Relaxed structures: Ta3Al3C5

In Ta3Al3C5 at 5 GPa, every Ta atom was replaced by Ti, Nb or Hf. Each began in the structure of Ta3Al3C5, and the atoms and the lattice relaxed at 5 GPa within its symmetry.

Ti3Al3C5 (P63/mmc), at 5 GPa, relaxed in PBEsol (VASP):
{"group": "P6_3/mmc", "cell": {"a": 3.182, "c": 25.788}, "sites": [["Al", "2b", 0, 0, 0.25], ["Al", "4f", "1/3", "2/3", 0.1718], ["C", "2c", "1/3", "2/3", 0.25], ["C", "4e", 0, 0, 0.1439], ["C", "4f", "1/3", "2/3", 0.0471], ["Ti", "2a", 0, 0, 0], ["Ti", "4f", "1/3", "2/3", 0.5902]]}

Nb3Al3C5 (P63/mmc), at 5 GPa, relaxed in PBEsol (VASP):
{"group": "P6_3/mmc", "cell": {"a": 3.226, "c": 26.428}, "sites": [["Al", "2b", 0, 0, 0.25], ["Al", "4f", "1/3", "2/3", 0.1741], ["C", "2c", "1/3", "2/3", 0.25], ["C", "4e", 0, 0, 0.1477], ["C", "4f", "1/3", "2/3", 0.0471], ["Nb", "2a", 0, 0, 0], ["Nb", "4f", "1/3", "2/3", 0.5925]]}

Hf3Al3C5 (P63/mmc), at 5 GPa, relaxed in PBEsol (VASP):
{"group": "P6_3/mmc", "cell": {"a": 3.284, "c": 27.005}, "sites": [["Al", "2b", 0, 0, 0.25], ["Al", "4f", "1/3", "2/3", 0.1761], ["C", "2c", "1/3", "2/3", 0.25], ["C", "4e", 0, 0, 0.1502], ["C", "4f", "1/3", "2/3", 0.0494], ["Hf", "2a", 0, 0, 0], ["Hf", "4f", "1/3", "2/3", 0.5944]]}
